Relaxed structures: Sr3CdFe2O6

Biaxial strain was applied to Sr3CdFe2O6 in the (100) plane. Positive strain is tensile. Indices refer to the conventional cell of the ordered crystal (C2/m). On the tetragonal axes of the simpler crystal in which Fe and Cd aren't told apart, (100) is of the type {112}. The atoms and the rest of the lattice relaxed, so that the only stress is the imposed one.

Sr3CdFe2O6 (C2/m), spin-polarized, relaxed in PW91 (SIESTA):
{"group": "C2/m", "cell": {"a": 9.002, "b": 5.8, "c": 6.765, "beta": 99.49}, "sites": [["Cd", "2a", 0, 0, 0], ["Fe", "4i", 0.1762, 0.5, 0.6656], ["O", "4f", 0.25, 0.25, 0.5], ["O", "8j", 0.0965, 0.2687, 0.8165], ["Sr", "2c", 0, 0, 0.5], ["Sr", "4i", 0.1636, 0.5, 0.171]]}

Sr3CdFe2O6 (C2/m), -1.6% biaxial strain in the (100) plane, spin-polarized, relaxed in PBE (VASP):
{"group": "C2/m", "cell": {"a": 9.141, "b": 5.698, "c": 6.652, "beta": 99.15}, "sites": [["Cd", "2a", 0, 0, 0], ["Fe", "4i", 0.1778, 0.5, 0.6645], ["O", "4f", 0.25, 0.25, 0.5], ["O", "8j", 0.0975, 0.2687, 0.8159], ["Sr", "2c", 0, 0, 0.5], ["Sr", "4i", 0.164, 0.5, 0.1703]]}

Sr3CdFe2O6 (C2/m), -1.6% biaxial strain in the (100) plane, spin-polarized, relaxed in PW91 (SIESTA):
{"group": "C2/m", "cell": {"a": 9.13, "b": 5.708, "c": 6.655, "beta": 99.74}, "sites": [["Cd", "2a", 0, 0, 0], ["Fe", "4i", 0.177, 0.5, 0.665], ["O", "4f", 0.25, 0.25, 0.5], ["O", "8j", 0.0967, 0.2675, 0.8166], ["Sr", "2c", 0, 0, 0.5], ["Sr", "4i", 0.1643, 0.5, 0.169]]}

Sr3CdFe2O6 (C2/m), -0.8% biaxial strain in the (100) plane, spin-polarized, relaxed in PBE (VASP):
{"group": "C2/m", "cell": {"a": 9.089, "b": 5.745, "c": 6.707, "beta": 99.24}, "sites": [["Cd", "2a", 0, 0, 0], ["Fe", "4i", 0.177, 0.5, 0.665], ["O", "4f", 0.25, 0.25, 0.5], ["O", "8j", 0.0969, 0.2683, 0.8163], ["Sr", "2c", 0, 0, 0.5], ["Sr", "4i", 0.1639, 0.5, 0.1711]]}

Sr3CdFe2O6 (C2/m), -0.8% biaxial strain in the (100) plane, spin-polarized, relaxed in PW91 (SIESTA):
{"group": "C2/m", "cell": {"a": 9.063, "b": 5.755, "c": 6.71, "beta": 99.64}, "sites": [["Cd", "2a", 0, 0, 0], ["Fe", "4i", 0.1766, 0.5, 0.6652], ["O", "4f", 0.25, 0.25, 0.5], ["O", "8j", 0.0965, 0.2682, 0.8164], ["Sr", "2c", 0, 0, 0.5], ["Sr", "4i", 0.1639, 0.5, 0.1699]]}

Sr3CdFe2O6 (C2/m), +0.8% biaxial strain in the (100) plane, spin-polarized, relaxed in PBE (VASP):
{"group": "C2/m", "cell": {"a": 8.964, "b": 5.837, "c": 6.815, "beta": 98.93}, "sites": [["Cd", "2a", 0, 0, 0], ["Fe", "4i", 0.1764, 0.5, 0.6656], ["O", "4f", 0.25, 0.25, 0.5], ["O", "8j", 0.0967, 0.2694, 0.8162], ["Sr", "2c", 0, 0, 0.5], ["Sr", "4i", 0.1632, 0.5, 0.1732]]}

Sr3CdFe2O6 (C2/m), +0.8% biaxial strain in the (100) plane, spin-polarized, relaxed in PW91 (SIESTA):
{"group": "C2/m", "cell": {"a": 8.953, "b": 5.848, "c": 6.818, "beta": 99.39}, "sites": [["Cd", "2a", 0, 0, 0], ["Fe", "4i", 0.1761, 0.5, 0.6657], ["O", "4f", 0.25, 0.25, 0.5], ["O", "8j", 0.0965, 0.2694, 0.8162], ["Sr", "2c", 0, 0, 0.5], ["Sr", "4i", 0.1634, 0.5, 0.1715]]}

Sr3CdFe2O6 (C2/m), +1.6% biaxial strain in the (100) plane, spin-polarized, relaxed in PBE (VASP):
{"group": "C2/m", "cell": {"a": 8.904, "b": 5.884, "c": 6.87, "beta": 98.8}, "sites": [["Cd", "2a", 0, 0, 0], ["Fe", "4i", 0.1763, 0.5, 0.666], ["O", "4f", 0.25, 0.25, 0.5], ["O", "8j", 0.0969, 0.2702, 0.816], ["Sr", "2c", 0, 0, 0.5], ["Sr", "4i", 0.1628, 0.5, 0.1743]]}

Sr3CdFe2O6 (C2/m), +1.6% biaxial strain in the (100) plane, spin-polarized, relaxed in PW91 (SIESTA):
{"group": "C2/m", "cell": {"a": 8.895, "b": 5.894, "c": 6.872, "beta": 99.34}, "sites": [["Cd", "2a", 0, 0, 0], ["Fe", "4i", 0.1759, 0.5, 0.6666], ["O", "4f", 0.25, 0.25, 0.5], ["O", "8j", 0.0966, 0.27, 0.8165], ["Sr", "2c", 0, 0, 0.5], ["Sr", "4i", 0.1632, 0.5, 0.1728]]}

Sr3CdFe2O6 (C2/m), +1.6% biaxial strain in the (100) plane, other dimensions held, spin-polarized, relaxed in PBE (VASP):
{"group": "C2/m", "cell": {"a": 9.028, "b": 5.884, "c": 6.87, "beta": 99.25}, "sites": [["Cd", "2a", 0, 0, 0], ["Fe", "4i", 0.1764, 0.5, 0.6664], ["O", "4f", 0.25, 0.25, 0.5], ["O", "8j", 0.0971, 0.27, 0.8152], ["Sr", "2c", 0, 0, 0.5], ["Sr", "4i", 0.1635, 0.5, 0.1743]]}

Sr3CdFe2O6 (C2/m), +1.6% biaxial strain in the (100) plane, other dimensions held, spin-polarized, relaxed in PW91 (SIESTA):
{"group": "C2/m", "cell": {"a": 9.006, "b": 5.894, "c": 6.873, "beta": 99.64}, "sites": [["Cd", "2a", 0, 0, 0], ["Fe", "4i", 0.1759, 0.5, 0.6668], ["O", "4f", 0.25, 0.25, 0.5], ["O", "8j", 0.0966, 0.2697, 0.8158], ["Sr", "2c", 0, 0, 0.5], ["Sr", "4i", 0.1637, 0.5, 0.1726]]}
